Relaxed structures: SrO

In SrO, a fraction x of the Sr atoms was replaced by Ba. Every composition used one cell of 8 atoms with 4 of these sites, and the atoms and the lattice relaxed.

BaSr3O4 (Pm-3m), relaxed in PBEsol (VASP):
{"group": "Pm-3m", "cell": {"a": 5.237}, "sites": [["Ba", "1b", 0.5, 0.5, 0.5], ["O", "1a", 0, 0, 0], ["O", "3c", 0, 0.5, 0.5], ["Sr", "3d", 0, 0, 0.5]]}

BaSr3O4 (Pm-3m), relaxed in LDA (Quantum ESPRESSO):
{"group": "Pm-3m", "cell": {"a": 5.184}, "sites": [["Ba", "1b", 0.5, 0.5, 0.5], ["O", "1a", 0, 0, 0], ["O", "3c", 0, 0.5, 0.5], ["Sr", "3d", 0, 0, 0.5]]}

BaSrO2 (P4/mmm), relaxed in PBEsol (VASP):
{"group": "P4/mmm", "cell": {"a": 3.77, "c": 5.326}, "sites": [["Ba", "1b", 0, 0, 0.5], ["O", "1a", 0, 0, 0], ["O", "1d", 0.5, 0.5, 0.5], ["Sr", "1c", 0.5, 0.5, 0]]}

BaSrO2 (P4/mmm), relaxed in LDA (Quantum ESPRESSO):
{"group": "P4/mmm", "cell": {"a": 3.739, "c": 5.283}, "sites": [["Ba", "1b", 0, 0, 0.5], ["O", "1a", 0, 0, 0], ["O", "1d", 0.5, 0.5, 0.5], ["Sr", "1c", 0.5, 0.5, 0]]}

Ba3SrO4 (Pm-3m), relaxed in PBEsol (VASP):
{"group": "Pm-3m", "cell": {"a": 5.413}, "sites": [["Ba", "3c", 0, 0.5, 0.5], ["O", "1b", 0.5, 0.5, 0.5], ["O", "3d", 0, 0, 0.5], ["Sr", "1a", 0, 0, 0]]}

Ba3SrO4 (Pm-3m), relaxed in LDA (Quantum ESPRESSO):
{"group": "Pm-3m", "cell": {"a": 5.377}, "sites": [["Ba", "3c", 0, 0.5, 0.5], ["O", "1b", 0.5, 0.5, 0.5], ["O", "3d", 0, 0, 0.5], ["Sr", "1a", 0, 0, 0]]}
